Tetragonal Ti3VRu8Ni4 from first principles

Ti3VRu8Ni4 was built from VRu2Ni (P4/mmm) by replacing 75% of the V by Ti in an ordered pattern.

Method
r2SCAN: meta-GGA DFT (our DFT code), gave the structure
HSE06: hybrid DFT (our DFT code), relaxed for itself
PBEsol: plane-wave DFT (our DFT code), relaxed for itself
PET-OMat-S: machine-learned potential, relaxed for itself

Computing times, on virtual CPUs of a shared AMD EPYC server
Method | k-points | One run
r2SCAN (our DFT code) | 6×6×6 | 80 s on 1 CPU
r2SCAN (VASP) | 6×6×6 | not given
PBEsol (our DFT code) | 6×6×6 | 56 s on 1 CPU
r2SCAN+rVV10 (our DFT code) | 6×6×6 | 57 s on 1 CPU
HSE06 (our DFT code) | 6×6×6 | 68 s on 12 CPUs
PET-OMat-S | n/a | under 1 s on 1 CPU
One run is the wall time to compute the 16-atom cell from scratch, at fixed geometry with those k-points, plus any analysis of its bands, orbitals and charges, which differs between methods.

The properties listed below are for a state with no moment on Ni. HSE06 tends to make a metal's bands too wide and its moments too large, so a GGA is often nearer to measurement. The density of states is a broadened average over interpolated bands, and can be 20% or more from the value at the Fermi level itself.

Properties
Property | r2SCAN | HSE06 | PBEsol | PET-OMat-S
Formation energy (eV/atom) | −0.283 | −0.287 | −0.271 | −0.257
Volume per atom (Å³) | 12.99 | 12.81 | 12.80 | 13.25
Bulk modulus (GPa) | n/a | n/a | 262 | 224
Density of states within 0.4 eV of E_F (states/eV per atom) | 0.88 | 0.66 | 0.93 | n/a
Shear modulus (GPa) | n/a | n/a | 122 | 97
Debye temperature from elasticity (K) | n/a | n/a | 496 | 446

It has no band gap in r2SCAN. It has none in HSE06 either.

Stability
At 0 K, PBEsol finds no imaginary vibration at the zone centre.

Structure
data_Ti3VRu8Ni4
_symmetry_space_group_name_H-M 'I4/mmm'
_symmetry_Int_Tables_number 139
_cell_length_a 7.552
_cell_length_b 7.552
_cell_length_c 7.286
_cell_angle_alpha 90
_cell_angle_beta 90
_cell_angle_gamma 90
loop_
_atom_site_label
_atom_site_fract_x
_atom_site_fract_y
_atom_site_fract_z
Ti1 0 0 0
Ti2 0 0.5 0
V1 0 0 0.5
Ni1 0.2493 0.2493 0
Ru1 0 0.2468 0.2556